Monoclinic Hg8S6TeSe from first principles

This crystal was derived from Cd4S3Te (R3m) by replacing 50% of the Te by Se in an ordered pattern, then replacing Cd by Hg.

VASP relaxed the cell in r2SCAN, with PBE PAW potentials (S, Se, Te, Hg), a 450 eV cutoff, Gaussian smearing of 0.02 eV. A copy was also relaxed with PBEsol (VASP) and the machine-learned potential PET-OMAD-S.

Computing times, on virtual CPUs of a shared AMD EPYC server
Method | k-points | One run
r2SCAN (VASP) | 6×4×2 | 4.7 min on 8 CPUs
PBEsol (VASP) | 6×4×2 | 2.5 min on 4 CPUs
LAK (VASP) | 6×4×2 | 14 min on 2 CPUs
TASK (VASP) | 6×4×2 | 16 min on 4 CPUs
PET-OMAD-S | n/a | under 1 s on 1 CPU
One run is the wall time to compute the 16-atom cell from scratch, at fixed geometry with those k-points, plus any analysis of its bands, orbitals and charges, which differs between methods.

The formation energy's elemental references include the S8 molecule.

Monoclinic, Pm (No. 6), with a = 7.401 Å, b = 4.272 Å, c = 14.226 Å, β = 100.0°
S 1a (0.061, 0, 0.1793), 1b (0.556, 1/2, 0.1721), 1b (0.056, 1/2, 0.6587), 1a (0.548, 0, 0.6581), 1a (0.805, 0, 0.4163), 1b (0.306, 1/2, 0.4180)
Hg 1a (0.009, 0, 0.9995), 1b (0.490, 1/2, 0.9882), 1a (0.237, 0, 0.7229), 1b (0.737, 1/2, 0.7099), 1b (0.991, 1/2, 0.4742), 1a (0.491, 0, 0.4745), 1a (0.740, 0, 0.2317), 1b (0.249, 1/2, 0.2350)
Se 1a (0.303, 0, 0.9147)
Te 1b (0.808, 1/2, 0.9115)

At 0 K, PET-OMAD-S finds a vibration that is very soft or unstable.

Method | Formation energy (eV/atom) | Volume per atom (Å³)
r2SCAN | −0.182 | 27.68
PBEsol | −0.157 | 27.00
PET-OMAD-S | −0.167 | 26.78

It has no band gap in r2SCAN. In GPAW, PBEsol gives a formation energy of −0.201 eV/atom (while in VASP it gives −0.157 eV/atom).